Hexagonal KSrBi from first principles

The starting structure is a calculated one from the Alexandria database (agm005624841).

We optimised the atoms and lattice with plane-wave r2SCAN in our DFT code, keeping the symmetry. We then ran r2SCAN+D3(BJ)-ATM+SOC (our DFT code) on the result. For comparison we relaxed it with PBEsol (our DFT code) and the machine-learned potential MACE-MPA-0.

Computing times, on virtual CPUs of a shared AMD EPYC server
Method | k-points | One run
r2SCAN (our DFT code) | 5×5×4 | 36 s on 1 CPU
r2SCAN (VASP) | 5×5×4 | not given
PBEsol (our DFT code) | 5×5×4 | 28 s on 1 CPU
r2SCAN+D3(BJ)-ATM+SOC (our DFT code) | 5×5×4 | 47 s on 1 CPU
HSE06 (our DFT code) | 3×3×2 | 44 s on 1 CPU
HSE06 (VASP) | 3×3×2 | not given
MACE-MPA-0 | n/a | under 1 s on 1 CPU
One run is the wall time to compute the 6-atom cell from scratch, at fixed geometry with those k-points, plus any analysis of its bands, orbitals and charges, which differs between methods. Semilocal runs correct the energies, forces and stresses of HSE06 (our DFT code) and HSE06 (VASP) for a coarse k-mesh, and a single run's time leaves them out.

data_KSrBi
_symmetry_space_group_name_H-M 'P63/mmc'
_symmetry_Int_Tables_number 194
_cell_length_a 5.928
_cell_length_b 5.928
_cell_length_c 7.325
_cell_angle_alpha 90
_cell_angle_beta 90
_cell_angle_gamma 120
loop_
_atom_site_label
_atom_site_fract_x
_atom_site_fract_y
_atom_site_fract_z
K1 0 0 0
Sr1 0.3333 0.6667 0.25
Bi1 0.6667 0.3333 0.25

Property | Method and value
Band gap (eV) | r2SCAN gives 0.30, PBEsol gives 0.00, r2SCAN+D3(BJ)-ATM+SOC gives 0.13
Formation energy (eV/atom) | r2SCAN gives −0.878, PBEsol gives −0.718, MACE-MPA-0 gives −0.669
Volume per atom (Å³) | r2SCAN gives 37.15, PBEsol gives 35.98, MACE-MPA-0 gives 37.40
Bulk modulus (GPa) | PBEsol gives 24, MACE-MPA-0 gives 21
Harmonic-mean electron mass (m_e) | r2SCAN gives 0.083
Harmonic-mean hole mass (m_e) | r2SCAN gives 0.09
Shear modulus (GPa) | PBEsol gives 16, MACE-MPA-0 gives 12

In r2SCAN the gap is direct; the valence edge is mainly Bi p; the conduction edge is mainly K s and Bi s. GAM typically makes a semiconductor's gap 0.7 eV too narrow. GAM in the program VASP disagrees on the band gap, giving 0.58 eV.

At 0 K, PBEsol finds no imaginary vibration at the zone centre.